Computed properties of Co3Cu2 (P-6m2)

The starting structure is that of Co (P6_3/mmc), with 2/5 of the Co replaced by Cu in one ordered arrangement.

Our DFT code relaxed the cell in PBEsol, with our DFT code's soft PAW datasets, plane waves to 420 eV, Gaussian smearing of 0.1 eV. That geometry also served for r2SCAN (VASP). A copy was also relaxed with the machine-learned potential PET-OMat-S.

Computing times, on virtual CPUs of a shared AMD EPYC server
Method | k-points | One run
PBEsol (our DFT code) | 14×14×2 | 2.4 min on 1 CPU
r2SCAN (VASP) | 14×14×2 | not given
OFR2 (VASP) | 14×14×2 | not given
HSE03 (our DFT code) | 13×13×2 | 58 s on 16 CPUs
HSE06 (our DFT code) | 13×13×2 | 62 s on 16 CPUs
PET-OMat-S | n/a | under 1 s on 1 CPU
PBEsol+DMFT (w2dynamics) | 24×24×2 | not given
One run is the wall time to compute the 10-atom cell from scratch, at fixed geometry with those k-points, plus any analysis of its bands, orbitals and charges, which differs between methods. DMFT's k-points and times are for primitive cells, which can have fewer atoms, and one run covers its bands and all the iterations of its loop.

The density of states is a broadened average over interpolated bands, and can be 20% or more from the value at the Fermi level itself. Bulk Co3Cu2 was computed with parallel spins. At its relaxed geometry under PBEsol, the lower of two antiparallel starts ends within 15 meV per magnetic atom, so the true order is left open.

data_Co3Cu2
_symmetry_space_group_name_H-M 'P-6m2'
_symmetry_Int_Tables_number 187
_cell_length_a 2.467
_cell_length_b 2.467
_cell_length_c 20.363
_cell_angle_alpha 90
_cell_angle_beta 90
_cell_angle_gamma 120
loop_
_atom_site_label
_atom_site_fract_x
_atom_site_fract_y
_atom_site_fract_z
Co1 0.3333 0.6667 0.1926
Co2 0.6667 0.3333 0.0975
Co3 0.3333 0.6667 0
Co4 0.6667 0.3333 0.5
Cu1 0.6667 0.3333 0.295
Cu2 0.3333 0.6667 0.3983

At 0 K, PBEsol finds no imaginary vibration at the zone centre. In PBEsol it is unstable against its elements.

Method | Formation energy (eV/atom) | Bulk modulus (GPa) | Density of states within 0.4 eV of E_F (states/eV per atom) | Shear modulus (GPa)
PBEsol | 0.060 | 204 | 0.84 | 82
PET-OMat-S | 0.060 | 163 | n/a | 70
r2SCAN | n/a | n/a | 0.63 | n/a

Local-orbital LDA in the program CP2K disagrees on the density of states within 0.4 eV of E_F, giving 1.77 states/eV per atom. The hybrid HSE06 in our DFT code disagrees on the density of states within 0.4 eV of E_F, giving 0.36 states/eV per atom.